Al8CuIr3 (P422)

This crystal was modelled from Al2Cu (I4/mcm) by replacing 75% of the Cu by Ir in an ordered pattern.

Method
PBEsol: plane-wave DFT (VASP), gave the structure
PET-OMAD-S: machine-learned potential, relaxed for itself
LDA: plane-wave DFT (GPAW), relaxed for itself

Computing times, on virtual CPUs of a shared Intel Xeon server
Method | k-points | One run
PBEsol (VASP) | 7×5×5 | not given
LDA (GPAW) | 7×5×5 | 1.8 min on 2 CPUs
PET-OMAD-S | n/a | under 1 s on 1 CPU
One run is the wall time to compute the 12-atom cell from scratch, at fixed geometry with those k-points, plus any analysis of its bands, orbitals and charges, which differs between methods.

The density of states is a broadened average over interpolated bands, and can be 20% or more from the value at the Fermi level itself.

Properties
Property | PBEsol | PET-OMAD-S | LDA
Formation energy (eV/atom) | −0.496 | −0.494 | −0.494
Volume per atom (Å³) | 15.53 | 15.74 | 15.19
Bulk modulus (GPa) | 128 | 77 | 132
Density of states within 0.4 eV of E_F (states/eV per atom) | 0.43 | n/a | 0.43
Shear modulus (GPa) | 42 | 46 | 44

It has no band gap in PBEsol, and the states at the Fermi level are mainly Ir d and Al p.

Stability
At 0 K, PBEsol finds it unstable, with imaginary vibration in a supercell of 24 atoms (down to 42i cm⁻¹), though LDA finds no imaginary vibration at the zone centre.

Structure
Tetragonal, P422 (No. 89), with a = 5.926 Å, c = 5.309 Å
Al 8p (0.173, 0.330, 0.249)
Ir 1a (0, 0, 0), 1d (1/2, 1/2, 1/2), 1c (1/2, 1/2, 0)
Cu 1b (0, 0, 1/2)